Computed properties of C10H8N2O2Se (P-1)

C10H8N2O2Se was modelled from C10H8N2O2S (P-1) by replacing S by Se.

How was it computed?
We optimised the atoms and lattice with plane-wave rVV10 in our DFT code, keeping the symmetry. For comparison we relaxed it with the hybrid HSE06+D3(BJ) (our DFT code).

Computing times, on virtual CPUs of a shared AMD EPYC server
Method | k-points | One run
rVV10 (our DFT code) | 5×3×2 | 55 s on 1 CPU
r2SCAN+D3(BJ) (GPAW) | 5×3×2 | not given
DD-RSH-CAM (our DFT code) | 3×2×1 | 1.8 min on 1 CPU
HSE06+D3(BJ) (our DFT code) | 4×3×2 | 1.9 min on 2 CPUs
One run is the wall time to compute the 46-atom cell from scratch, at fixed geometry with those k-points, plus any analysis of its bands, orbitals and charges, which differs between methods. One run of DD-RSH-CAM (our DFT code) leaves out the run for its permittivity. Semilocal runs correct the energies, forces and stresses of HSE06+D3(BJ) (our DFT code) for a coarse k-mesh, and a single run's time leaves them out.

The formation energy's elemental references include diamond-cubic C. HSE06+D3(BJ) (our DFT code): In tests on layered crystals, this functional made a layer's own lattice about 1% too small, and put the layers about 3% too close. The HSE06+D3(BJ) k-mesh is coarse, which can put its gap about 0.05 eV off.

Where are the atoms?
data_C10H8N2O2Se
_symmetry_space_group_name_H-M 'P-1'
_symmetry_Int_Tables_number 2
_cell_length_a 4.539
_cell_length_b 6.918
_cell_length_c 15.475
_cell_angle_alpha 95.72
_cell_angle_beta 96.13
_cell_angle_gamma 97.73
loop_
_atom_site_label
_atom_site_fract_x
_atom_site_fract_y
_atom_site_fract_z
H1 0.3149 0.6573 0.2983
H2 0.0218 0.4995 0.3356
H3 0.6301 0.0485 0.13
H4 0.2901 0.4301 0.0957
H5 0.6654 0.3795 0.2147
H6 0.1989 0.9319 0.0251
H7 0.0203 0.2938 0.9617
H8 0.7452 0.2912 0.0345
C1 0.0834 0.6438 0.314
C2 0.2092 0.0491 0.3454
C3 0.0616 0.0503 0.2567
C4 0.3648 0.0997 0.8524
C5 0.4327 0.7437 0.1025
C6 0.4489 0.5555 0.1278
C7 0.6591 0.5266 0.1961
C8 0.1507 0.1265 0.7837
C9 0.1382 0.3163 0.7582
C10 0.2049 0.775 0.029
N1 0.407 0.1999 0.3792
N2 0.5835 0.3298 0.4085
O1 0.2406 0.1524 0.5614
O2 0.1121 0.1968 0.2168
Se1 0.1214 0.8379 0.4215

What does the calculation predict?
Property | rVV10 | HSE06+D3(BJ)
Band gap (eV) | 1.69 | 3.25
Formation energy (eV/atom) | −0.092 | −0.018
Volume per atom (Å³) | 10.34 | 10.49
Bulk modulus (GPa) | 15 | n/a

In rVV10 the gap is direct; the valence edge is mainly C p and O p; the conduction edge is mainly N p. The hybrid DD-RSH-CAM in our DFT code disagrees on the band gap, giving 4.35 eV. Local-orbital LDA in the program SIESTA has no result, as its relaxation didn't settle in 14 steps.

What is known of its stability?
At 0 K, rVV10 finds no imaginary vibration at the zone centre.